Relaxed structures: Ti

In pure Ti, every Ti atom was replaced by Be, Zr or Hf. Each began in the structure of Ti, and the atoms and the lattice relaxed within its symmetry.

Be (P63/mmc), relaxed in LDA (GPAW):
{"group": "P6_3/mmc", "cell": {"a": 2.233, "c": 3.533}, "sites": [["Be", "2c", "1/3", "2/3", 0.25]]}
